Relaxed structures: Te6O11Br2

Shear strain was applied to Te6O11Br2 between [001] and [010]. The strain is the decrease of the right angle between them, in hundredths of a radian. Only the atoms relaxed in the strained cells.

Te6O11Br2 (Cmcm), relaxed in r2SCAN:
{"group": "Cmcm", "cell": {"a": 11.988, "b": 6.954, "c": 15.689}, "sites": [["Br", "8g", 0.1675, 0.3033, 0.75], ["O", "4c", 0, 0.0729, 0.25], ["O", "8f", 0, 0.4273, 0.1123], ["O", "16h", 0.1179, 0.087, 0.0957], ["O", "16h", 0.1492, 0.336, 0.5347], ["Te", "8f", 0, 0.0646, 0.641], ["Te", "16h", 0.1536, 0.3738, 0.0854]]}

Te6O11Br2 (Cmcm), relaxed in PBE:
{"group": "Cmcm", "cell": {"a": 12.14, "b": 7.047, "c": 16.029}, "sites": [["Br", "8g", 0.1657, 0.2945, 0.75], ["O", "4c", 0, 0.0802, 0.25], ["O", "8f", 0, 0.4293, 0.1143], ["O", "16h", 0.1191, 0.0873, 0.097], ["O", "16h", 0.1482, 0.3348, 0.5344], ["Te", "8f", 0, 0.0612, 0.6431], ["Te", "16h", 0.1527, 0.3737, 0.0844]]}

Te6O11Br2 (Cmcm), +1.5% shear strain between [001] and [010], relaxed in r2SCAN:
{"group": "C2/m", "cell": {"a": 6.959, "b": 11.991, "c": 15.686, "beta": 90.86}, "sites": [["Br", "8j", 0.1971, 0.3323, 0.7493], ["O", "4i", 0.07, 0.5, 0.388], ["O", "4i", 0.0728, 0, 0.7504], ["O", "4i", 0.0755, 0.5, 0.1127], ["O", "8j", 0.085, 0.1179, 0.9044], ["O", "8j", 0.0894, 0.1178, 0.5957], ["O", "8j", 0.1629, 0.351, 0.9655], ["O", "8j", 0.1649, 0.3507, 0.5349], ["Te", "4i", 0.062, 0, 0.3599], ["Te", "4i", 0.0667, 0, 0.1418], ["Te", "8j", 0.1238, 0.3464, 0.4146], ["Te", "8j", 0.1285, 0.3466, 0.0855]]}

Te6O11Br2 (Cmcm), +1.5% shear strain between [001] and [010], relaxed in PBE:
{"group": "C2/m", "cell": {"a": 7.043, "b": 12.144, "c": 16.041, "beta": 90.86}, "sites": [["Br", "8j", 0.2057, 0.334, 0.7487], ["O", "4i", 0.0675, 0.5, 0.386], ["O", "4i", 0.0735, 0.5, 0.1142], ["O", "4i", 0.0802, 0, 0.7504], ["O", "8j", 0.0846, 0.1191, 0.9031], ["O", "8j", 0.0897, 0.119, 0.5971], ["O", "8j", 0.1643, 0.3517, 0.9657], ["O", "8j", 0.1663, 0.3518, 0.5345], ["Te", "4i", 0.0588, 0, 0.3579], ["Te", "4i", 0.0639, 0, 0.1442], ["Te", "8j", 0.1235, 0.3472, 0.4156], ["Te", "8j", 0.129, 0.3473, 0.0844]]}

Te6O11Br2 (Cmcm), +3% shear strain between [001] and [010], relaxed in r2SCAN:
{"group": "C2/m", "cell": {"a": 6.96, "b": 11.991, "c": 15.688, "beta": 91.72}, "sites": [["Br", "8j", 0.1972, 0.3321, 0.7486], ["O", "4i", 0.0674, 0.5, 0.3885], ["O", "4i", 0.0726, 0, 0.7509], ["O", "4i", 0.0783, 0.5, 0.1131], ["O", "8j", 0.0828, 0.118, 0.9045], ["O", "8j", 0.0915, 0.1177, 0.5958], ["O", "8j", 0.1619, 0.3511, 0.9656], ["O", "8j", 0.1659, 0.3506, 0.5351], ["Te", "4i", 0.0597, 0, 0.3608], ["Te", "4i", 0.0692, 0, 0.1427], ["Te", "8j", 0.1215, 0.3463, 0.4146], ["Te", "8j", 0.1308, 0.3466, 0.0856]]}

Te6O11Br2 (Cmcm), +3% shear strain between [001] and [010], relaxed in PBE:
{"group": "C2/m", "cell": {"a": 7.044, "b": 12.144, "c": 16.043, "beta": 91.72}, "sites": [["Br", "8j", 0.2055, 0.334, 0.7475], ["O", "4i", 0.0645, 0.5, 0.3862], ["O", "4i", 0.0766, 0.5, 0.1143], ["O", "4i", 0.0801, 0, 0.7508], ["O", "8j", 0.0821, 0.1192, 0.9031], ["O", "8j", 0.0922, 0.119, 0.5972], ["O", "8j", 0.1633, 0.3516, 0.9657], ["O", "8j", 0.1673, 0.3517, 0.5346], ["Te", "4i", 0.0562, 0, 0.3589], ["Te", "4i", 0.0664, 0, 0.1453], ["Te", "8j", 0.1208, 0.3472, 0.4155], ["Te", "8j", 0.1317, 0.3474, 0.0843]]}

Te6O11Br2 (Cmcm), +4.5% shear strain between [001] and [010], relaxed in r2SCAN:
{"group": "C2/m", "cell": {"a": 6.961, "b": 11.991, "c": 15.69, "beta": 92.58}, "sites": [["Br", "8j", 0.1972, 0.332, 0.748], ["O", "4i", 0.0648, 0.5, 0.3891], ["O", "4i", 0.0725, 0, 0.7513], ["O", "4i", 0.0808, 0.5, 0.1133], ["O", "8j", 0.0808, 0.118, 0.9045], ["O", "8j", 0.0936, 0.1176, 0.5959], ["O", "8j", 0.1608, 0.3511, 0.9657], ["O", "8j", 0.1669, 0.3503, 0.5353], ["Te", "4i", 0.0575, 0, 0.3616], ["Te", "4i", 0.0714, 0, 0.1436], ["Te", "8j", 0.1193, 0.3461, 0.4147], ["Te", "8j", 0.133, 0.3467, 0.0856]]}

Te6O11Br2 (Cmcm), +4.5% shear strain between [001] and [010], relaxed in PBE:
{"group": "C2/m", "cell": {"a": 7.045, "b": 12.144, "c": 16.045, "beta": 92.58}, "sites": [["Br", "8j", 0.2059, 0.3333, 0.7464], ["O", "4i", 0.0615, 0.5, 0.3864], ["O", "4i", 0.0796, 0.5, 0.1142], ["O", "4i", 0.0798, 0, 0.7512], ["O", "8j", 0.0795, 0.1191, 0.9032], ["O", "8j", 0.0948, 0.1189, 0.5973], ["O", "8j", 0.1622, 0.3515, 0.9657], ["O", "8j", 0.1682, 0.3517, 0.5348], ["Te", "4i", 0.0537, 0, 0.36], ["Te", "4i", 0.0689, 0, 0.1464], ["Te", "8j", 0.1179, 0.3471, 0.4155], ["Te", "8j", 0.1344, 0.3474, 0.0843]]}
